Relaxed structures: ScAlTa2O8

Films of ScAlTa2O8 were cut with (010) or (100) faces. Each has the bulk's composition, and bare surfaces. Indices refer to the conventional cell of the ordered crystal (Cmmm). The in-plane lattice was held at the bulk's, and all atoms relaxed.

The (010) surface of ScAlTa2O8 (Cmmm), 10.1 Å film, relaxed in HSE06:
36
Lattice="6.116 0 0 0 6.4609 0 0 0 22.3519" pbc="T T F"
O 0 3.23 6.594
O 3.058 3.23 6.562
O 1.662 1.232 7.742
O 4.454 1.232 7.742
Ta 1.559 3.23 7.743
Ta 4.557 3.23 7.743
O 1.662 5.229 7.742
O 4.454 5.229 7.742
Sc 0 0 7.869
Al 3.058 0 8.019
O 0 3.23 9.094
O 3.058 3.23 9.162
O 0 0 9.91
O 3.058 0 9.866
Ta 1.548 0 11.176
Ta 4.569 0 11.176
O 1.655 1.93 11.176
O 4.461 1.93 11.176
Sc 0 3.23 11.176
Al 3.058 3.23 11.176
O 1.655 4.531 11.176
O 4.461 4.531 11.176
O 0 0 12.442
O 3.058 0 12.485
O 3.058 3.23 13.19
O 0 3.23 13.258
Al 3.058 0 14.333
Sc 0 0 14.483
O 1.662 1.232 14.61
O 4.454 1.232 14.61
Ta 1.559 3.23 14.609
Ta 4.557 3.23 14.609
O 1.662 5.229 14.61
O 4.454 5.229 14.61
O 0 3.23 15.758
O 3.058 3.23 15.79

The (010) surface of ScAlTa2O8 (Cmmm), 10.1 Å film, relaxed in PBEsol:
36
Lattice="6.1057 0 0 0 6.4718 0 0 0 22.3519" pbc="T T F"
O 0 3.236 6.585
O 3.053 3.236 6.558
O 1.658 1.235 7.739
O 4.448 1.235 7.739
Ta 1.553 3.236 7.746
Ta 4.553 3.236 7.746
O 1.658 5.236 7.739
O 4.448 5.236 7.739
Sc 0 0 7.873
Al 3.053 0 8.013
O 0 3.236 9.103
O 3.053 3.236 9.171
O 0 0 9.901
O 3.053 0 9.864
Ta 1.543 0 11.176
Ta 4.563 0 11.176
O 1.649 1.934 11.176
O 4.457 1.934 11.176
Sc 0 3.236 11.176
Al 3.053 3.236 11.176
O 1.649 4.538 11.176
O 4.457 4.538 11.176
O 0 0 12.451
O 3.053 0 12.487
O 0 3.236 13.249
O 3.053 3.236 13.18
Al 3.053 0 14.339
Sc 0 0 14.479
O 1.658 1.235 14.613
O 4.448 1.235 14.613
Ta 1.553 3.236 14.606
Ta 4.553 3.236 14.606
O 1.658 5.236 14.613
O 4.448 5.236 14.613
O 0 3.236 15.767
O 3.053 3.236 15.794

The (010) surface of ScAlTa2O8 (Cmmm), 10.1 Å film, relaxed in r2SCAN:
36
Lattice="6.1238 0 0 0 6.4707 0 0 0 22.3519" pbc="T T F"
O 0 3.235 6.589
O 3.062 3.235 6.558
O 1.668 1.235 7.744
O 4.455 1.235 7.744
Ta 1.56 3.235 7.744
Ta 4.564 3.235 7.744
O 1.668 5.235 7.744
O 4.455 5.235 7.744
Sc 0 0 7.865
Al 3.062 0 8.02
O 0 3.235 9.098
O 3.062 3.235 9.171
O 0 0 9.904
O 3.062 0 9.863
Ta 1.549 0 11.176
Ta 4.575 0 11.176
O 1.659 1.933 11.176
O 4.465 1.933 11.176
Sc 0 3.235 11.176
Al 3.062 3.235 11.176
O 1.659 4.538 11.176
O 4.465 4.538 11.176
O 0 0 12.448
O 3.062 0 12.489
O 3.062 3.235 13.181
O 0 3.235 13.253
Al 3.062 0 14.331
Sc 0 0 14.487
O 1.668 1.235 14.608
O 4.455 1.235 14.608
Ta 1.56 3.235 14.608
Ta 4.564 3.235 14.608
O 1.668 5.235 14.608
O 4.455 5.235 14.608
O 0 3.235 15.763
O 3.062 3.235 15.793

The (010) surface of ScAlTa2O8 (Cmmm), 10.1 Å film, relaxed in r2SCAN+rVV10:
36
Lattice="6.1181 0 0 0 6.4579 0 0 0 22.3519" pbc="T T F"
O 0 3.229 6.598
O 3.059 3.229 6.568
O 1.667 1.233 7.755
O 4.451 1.233 7.755
Ta 1.558 3.229 7.754
Ta 4.56 3.229 7.754
O 1.667 5.225 7.755
O 4.451 5.225 7.755
Sc 0 0 7.869
Al 3.059 0 8.029
O 0 3.229 9.106
O 3.059 3.229 9.18
O 0 0 9.904
O 3.059 0 9.866
Ta 1.546 0 11.176
Ta 4.572 0 11.176
O 1.657 1.93 11.176
O 4.461 1.93 11.176
Sc 0 3.229 11.176
Al 3.059 3.229 11.176
O 1.657 4.528 11.176
O 4.461 4.528 11.176
O 0 0 12.448
O 3.059 0 12.486
O 0 3.229 13.246
O 3.059 3.229 13.171
Al 3.059 0 14.323
Sc 0 0 14.483
O 1.667 1.233 14.597
O 4.451 1.233 14.597
Ta 1.558 3.229 14.598
Ta 4.56 3.229 14.598
O 1.667 5.225 14.597
O 4.451 5.225 14.597
O 0 3.229 15.754
O 3.059 3.229 15.784

The (100) surface of ScAlTa2O8 (Cmmm), 9.7 Å film, relaxed in HSE06:
36
Lattice="6.116 0 0 0 6.7104 0 0 0 22.0285" pbc="T T F"
O 1.64 0 6.527
O 4.476 0 6.527
Sc 0 0 7.458
Al 3.058 0 7.542
O 3.058 2.143 7.57
O 0 2.167 7.636
O 0 4.543 7.636
O 3.058 4.567 7.57
Ta 1.553 3.355 7.886
Ta 4.563 3.355 7.886
O 1.709 0 9.11
O 4.407 0 9.11
O 1.646 3.355 9.714
O 4.47 3.355 9.714
Ta 1.555 0 11.014
Ta 4.561 0 11.014
O 0 1.309 11.014
O 3.058 1.43 11.014
Sc 0 3.355 11.014
Al 3.058 3.355 11.014
O 3.058 5.281 11.014
O 0 5.401 11.014
O 1.646 3.355 12.315
O 4.47 3.355 12.315
O 1.709 0 12.918
O 4.407 0 12.918
Ta 1.553 3.355 14.142
Ta 4.563 3.355 14.142
O 0 2.167 14.393
O 0 4.543 14.393
Al 3.058 0 14.487
O 3.058 2.143 14.458
O 3.058 4.567 14.458
Sc 0 0 14.57
O 1.64 0 15.501
O 4.476 0 15.501

The (100) surface of ScAlTa2O8 (Cmmm), 9.7 Å film, relaxed in PBEsol:
36
Lattice="6.1057 0 0 0 6.7018 0 0 0 22.0285" pbc="T T F"
O 1.631 0 6.515
O 4.475 0 6.515
Sc 0 0 7.465
Al 3.053 0 7.552
O 3.053 2.128 7.56
O 0 2.154 7.628
O 0 4.547 7.628
O 3.053 4.573 7.56
Ta 1.549 3.351 7.885
Ta 4.557 3.351 7.885
O 1.715 0 9.102
O 4.391 0 9.102
O 1.644 3.351 9.719
O 4.462 3.351 9.719
Ta 1.551 0 11.014
Ta 4.554 0 11.014
O 0 1.313 11.014
O 3.053 1.426 11.014
Sc 0 3.351 11.014
Al 3.053 3.351 11.014
O 3.053 5.276 11.014
O 0 5.389 11.014
O 1.644 3.351 12.309
O 4.462 3.351 12.309
O 1.715 0 12.927
O 4.391 0 12.927
Ta 1.549 3.351 14.144
Ta 4.557 3.351 14.144
O 0 2.154 14.401
O 0 4.547 14.401
Al 3.053 0 14.477
O 3.053 2.128 14.468
O 3.053 4.573 14.468
Sc 0 0 14.564
O 1.631 0 15.514
O 4.475 0 15.514

The (100) surface of ScAlTa2O8 (Cmmm), 9.7 Å film, relaxed in r2SCAN:
36
Lattice="6.1238 0 0 0 6.7039 0 0 0 22.0285" pbc="T T F"
O 1.644 0 6.518
O 4.48 0 6.518
Sc 0 0 7.456
Al 3.062 0 7.546
O 3.062 2.13 7.571
O 0 2.158 7.641
O 0 4.546 7.641
O 3.062 4.573 7.571
Ta 1.555 3.352 7.886
Ta 4.569 3.352 7.886
O 1.717 0 9.103
O 4.407 0 9.103
O 1.653 3.352 9.717
O 4.471 3.352 9.717
Ta 1.558 0 11.014
Ta 4.566 0 11.014
O 0 1.31 11.014
O 3.062 1.431 11.014
Sc 0 3.352 11.014
Al 3.062 3.352 11.014
O 3.062 5.273 11.014
O 0 5.394 11.014
O 1.653 3.352 12.311
O 4.471 3.352 12.311
O 1.717 0 12.925
O 4.407 0 12.925
Ta 1.555 3.352 14.142
Ta 4.569 3.352 14.142
O 0 2.158 14.387
O 0 4.546 14.387
Al 3.062 0 14.483
O 3.062 2.13 14.458
O 3.062 4.573 14.458
Sc 0 0 14.573
O 1.644 0 15.51
O 4.48 0 15.51

The (100) surface of ScAlTa2O8 (Cmmm), 9.7 Å film, relaxed in r2SCAN+rVV10:
36
Lattice="6.1181 0 0 0 6.6774 0 0 0 22.0285" pbc="T T F"
O 1.641 0 6.521
O 4.477 0 6.521
Sc 0 0 7.463
Al 3.059 0 7.55
O 3.059 2.116 7.581
O 3.059 4.561 7.581
O 0 2.146 7.655
O 0 4.531 7.655
Ta 1.553 3.339 7.893
Ta 4.565 3.339 7.893
O 1.715 0 9.104
O 4.404 0 9.104
O 1.652 3.339 9.722
O 4.466 3.339 9.722
Ta 1.556 0 11.014
Ta 4.562 0 11.014
O 0 1.306 11.014
O 3.059 1.425 11.014
Sc 0 3.339 11.014
Al 3.059 3.339 11.014
O 3.059 5.252 11.014
O 0 5.372 11.014
O 1.652 3.339 12.306
O 4.466 3.339 12.306
O 1.715 0 12.925
O 4.404 0 12.925
Ta 1.553 3.339 14.135
Ta 4.565 3.339 14.135
O 0 2.146 14.373
O 3.059 2.116 14.447
O 0 4.531 14.373
O 3.059 4.561 14.447
Al 3.059 0 14.479
Sc 0 0 14.566
O 1.641 0 15.508
O 4.477 0 15.508
